Relaxed structures: SnGe3Si8

In SnGe3Si8, one Si atom in 24 (site 5 of 8) was replaced by P or Sb. All runs used one cell of 36 atoms, in which the atoms and the lattice relaxed.

P substituting for Si (site 5 of 8) in SnGe3Si8 (P3m1), 1 in 24, relaxed in PBEsol (GPAW):
{"group": "P31m", "cell": {"a": 6.815, "c": 19.457}, "sites": [["Ge", "1a", 0, 0, 0.8525], ["Ge", "2b", "1/3", "2/3", 0.8508], ["Ge", "3c", 0, 0.3323, 0.6855], ["Ge", "3c", 0, 0.3369, 0.484], ["P", "1a", 0, 0, 0.5234], ["Si", "1a", 0, 0, 0.3224], ["Si", "1a", 0, 0, 0.6431], ["Si", "1a", 0, 0, 0.9769], ["Si", "2b", "1/3", "2/3", 0.3238], ["Si", "2b", "1/3", "2/3", 0.526], ["Si", "2b", "1/3", "2/3", 0.6459], ["Si", "2b", "1/3", "2/3", 0.9755], ["Si", "3c", 0, 0.3315, 0.8099], ["Si", "3c", 0, 0.3323, 0.3599], ["Si", "3c", 0, 0.3342, 0.0144], ["Si", "3c", 0, 0.3344, 0.1354], ["Sn", "1a", 0, 0, 0.1891], ["Sn", "2b", "1/3", "2/3", 0.1905]]}

Sb substituting for Si (site 5 of 8) in SnGe3Si8 (P3m1), 1 in 24, relaxed in PBEsol (GPAW):
{"group": "P31m", "cell": {"a": 6.854, "c": 19.603}, "sites": [["Ge", "1a", 0, 0, 0.1476], ["Ge", "2b", "1/3", "2/3", 0.1462], ["Ge", "3c", 0, 0.637, 0.5212], ["Ge", "3c", 0, 0.6624, 0.3107], ["Sb", "1a", 0, 0, 0.4764], ["Si", "1a", 0, 0, 0.0236], ["Si", "1a", 0, 0, 0.345], ["Si", "1a", 0, 0, 0.6772], ["Si", "2b", "1/3", "2/3", 0.0223], ["Si", "2b", "1/3", "2/3", 0.353], ["Si", "2b", "1/3", "2/3", 0.4732], ["Si", "2b", "1/3", "2/3", 0.6814], ["Si", "3c", 0, 0.663, 0.6444], ["Si", "3c", 0, 0.6652, 0.187], ["Si", "3c", 0, 0.6677, 0.9852], ["Si", "3c", 0, 0.6688, 0.865], ["Sn", "1a", 0, 0, 0.8104], ["Sn", "2b", "1/3", "2/3", 0.8135]]}
